Relaxed structures: La2AgAuGa4

In La2AgAuGa4, every Ga atom was replaced by In or Sn. Each began in the structure of La2AgAuGa4, and the atoms and the lattice relaxed within its symmetry.

La2AgAuGa4 (Amm2), relaxed in SG4 (VASP):
{"group": "Amm2", "cell": {"a": 6.632, "b": 4.687, "c": 10.48}, "sites": [["Ag", "2b", 0.5, 0, 0.8014], ["Au", "2a", 0, 0, 0.1985], ["Ga", "4c", 0.196, 0, 0.6186], ["Ga", "4c", 0.3048, 0, 0.3813], ["La", "2a", 0, 0, 0.8997], ["La", "2b", 0.5, 0, 0.1005]]}

La2AgAuGa4 (Amm2), relaxed in r2SCAN+rVV10+SOC (our DFT code):
{"group": "Amm2", "cell": {"a": 6.664, "b": 4.726, "c": 10.545}, "sites": [["Ag", "2b", 0.5, 0, 0.8011], ["Au", "2a", 0, 0, 0.199], ["Ga", "4c", 0.1944, 0, 0.617], ["Ga", "4c", 0.306, 0, 0.3828], ["La", "2a", 0, 0, 0.8984], ["La", "2b", 0.5, 0, 0.1019]]}

La2AgAuIn4 (Amm2), relaxed in PBEsol (our DFT code):
{"group": "Amm2", "cell": {"a": 7.272, "b": 4.789, "c": 11.043}, "sites": [["Ag", "2b", 0.5, 0, 0.7991], ["Au", "2a", 0, 0, 0.2006], ["In", "4c", 0.2013, 0, 0.629], ["In", "4c", 0.2995, 0, 0.3713], ["La", "2a", 0, 0, 0.9111], ["La", "2b", 0.5, 0, 0.0887]]}

La2AgAuIn4 (Amm2), relaxed in SG4 (VASP):
{"group": "Amm2", "cell": {"a": 7.278, "b": 4.782, "c": 11.033}, "sites": [["Ag", "2b", 0.5, 0, 0.7986], ["Au", "2a", 0, 0, 0.2011], ["In", "4c", 0.201, 0, 0.6293], ["In", "4c", 0.2996, 0, 0.371], ["La", "2a", 0, 0, 0.9118], ["La", "2b", 0.5, 0, 0.088]]}

La2AgAuIn4 (Amm2), relaxed in r2SCAN+rVV10+SOC (our DFT code):
{"group": "Amm2", "cell": {"a": 7.308, "b": 4.805, "c": 11.11}, "sites": [["Ag", "2b", 0.5, 0, 0.7981], ["Au", "2a", 0, 0, 0.2017], ["In", "4c", 0.2001, 0, 0.6289], ["In", "4c", 0.2999, 0, 0.3712], ["La", "2a", 0, 0, 0.9118], ["La", "2b", 0.5, 0, 0.088]]}

La2AgAuIn4 (Amm2), relaxed in HSE06 (our DFT code):
{"group": "Amm2", "cell": {"a": 7.326, "b": 4.857, "c": 11.195}, "sites": [["Ag", "2b", 0.5, 0, 0.7986], ["Au", "2a", 0, 0, 0.2016], ["In", "4c", 0.2001, 0, 0.6282], ["In", "4c", 0.2998, 0, 0.3718], ["La", "2a", 0, 0, 0.9104], ["La", "2b", 0.5, 0, 0.0893]]}

La2AgAuSn4 (Amm2), unstable to distortion according to a learned potential, relaxed in PBEsol (our DFT code):
{"group": "Amm2", "cell": {"a": 7.496, "b": 4.534, "c": 11.729}, "sites": [["Ag", "2b", 0.5, 0, 0.7854], ["Au", "2a", 0, 0, 0.2169], ["La", "2a", 0, 0, 0.9283], ["La", "2b", 0.5, 0, 0.0706], ["Sn", "4c", 0.1954, 0, 0.6263], ["Sn", "4c", 0.3039, 0, 0.3731]]}

La2AgAuSn4 (Amm2), unstable to distortion according to a learned potential, relaxed in SG4 (VASP):
{"group": "Amm2", "cell": {"a": 7.49, "b": 4.533, "c": 11.69}, "sites": [["Ag", "2b", 0.5, 0, 0.7851], ["Au", "2a", 0, 0, 0.2171], ["La", "2a", 0, 0, 0.9283], ["La", "2b", 0.5, 0, 0.0706], ["Sn", "4c", 0.1951, 0, 0.6264], ["Sn", "4c", 0.3041, 0, 0.373]]}

La2AgAuSn4 (Amm2), unstable to distortion according to a learned potential, relaxed in r2SCAN+rVV10+SOC (our DFT code):
{"group": "Amm2", "cell": {"a": 7.517, "b": 4.565, "c": 11.827}, "sites": [["Ag", "2b", 0.5, 0, 0.7856], ["Au", "2a", 0, 0, 0.2174], ["La", "2a", 0, 0, 0.9269], ["La", "2b", 0.5, 0, 0.0717], ["Sn", "4c", 0.1931, 0, 0.625], ["Sn", "4c", 0.3054, 0, 0.3742]]}

La2AgAuSn4 (Amm2), unstable to distortion according to a learned potential, relaxed in HSE06 (our DFT code):
{"group": "Amm2", "cell": {"a": 7.53, "b": 4.595, "c": 11.921}, "sites": [["Ag", "2b", 0.5, 0, 0.7869], ["Au", "2a", 0, 0, 0.2153], ["La", "2a", 0, 0, 0.9263], ["La", "2b", 0.5, 0, 0.0723], ["Sn", "4c", 0.1931, 0, 0.624], ["Sn", "4c", 0.3052, 0, 0.3756]]}

La2AgAuSn4 (Amm2), held on the lattice of La2AgAuGa4, relaxed in r2SCAN (our DFT code):
{"group": "Amm2", "cell": {"a": 6.709, "b": 4.757, "c": 10.608}, "sites": [["Ag", "2b", 0.5, 0, 0.8112], ["Au", "2a", 0, 0, 0.1872], ["La", "2a", 0, 0, 0.9075], ["La", "2b", 0.5, 0, 0.0924], ["Sn", "4c", 0.2072, 0, 0.6255], ["Sn", "4c", 0.2933, 0, 0.3754]]}

La2AgAuSn4 (Amm2), held on the lattice of La2AgAuGa4, relaxed in PBEsol (our DFT code):
{"group": "Amm2", "cell": {"a": 6.636, "b": 4.696, "c": 10.49}, "sites": [["Ag", "2b", 0.5, 0, 0.8138], ["Au", "2a", 0, 0, 0.1847], ["La", "2a", 0, 0, 0.9059], ["La", "2b", 0.5, 0, 0.0936], ["Sn", "4c", 0.2097, 0, 0.6267], ["Sn", "4c", 0.2915, 0, 0.3742]]}

La2AgAuSn4 (Amm2), held on the lattice of La2AgAuGa4, relaxed in SG4 (VASP):
{"group": "Amm2", "cell": {"a": 6.632, "b": 4.687, "c": 10.479}, "sites": [["Ag", "2b", 0.5, 0, 0.8129], ["Au", "2a", 0, 0, 0.1858], ["La", "2a", 0, 0, 0.9069], ["La", "2b", 0.5, 0, 0.0927], ["Sn", "4c", 0.2094, 0, 0.6268], ["Sn", "4c", 0.2918, 0, 0.374]]}

La2AgAuSn4 (Amm2), held on the lattice of La2AgAuGa4, relaxed in r2SCAN+rVV10+SOC (our DFT code):
{"group": "Amm2", "cell": {"a": 6.664, "b": 4.726, "c": 10.545}, "sites": [["Ag", "2b", 0.5, 0, 0.8118], ["Au", "2a", 0, 0, 0.1867], ["La", "2a", 0, 0, 0.9071], ["La", "2b", 0.5, 0, 0.0927], ["Sn", "4c", 0.2076, 0, 0.6257], ["Sn", "4c", 0.2929, 0, 0.3751]]}

La2AgAuSn4 (Amm2), held on the lattice of La2AgAuGa4, relaxed in HSE06 (our DFT code):
{"group": "Amm2", "cell": {"a": 6.737, "b": 4.754, "c": 10.618}, "sites": [["Ag", "2b", 0.5, 0, 0.8095], ["Au", "2a", 0, 0, 0.1892], ["La", "2a", 0, 0, 0.9089], ["La", "2b", 0.5, 0, 0.0909], ["Sn", "4c", 0.2059, 0, 0.6253], ["Sn", "4c", 0.2947, 0, 0.3755]]}
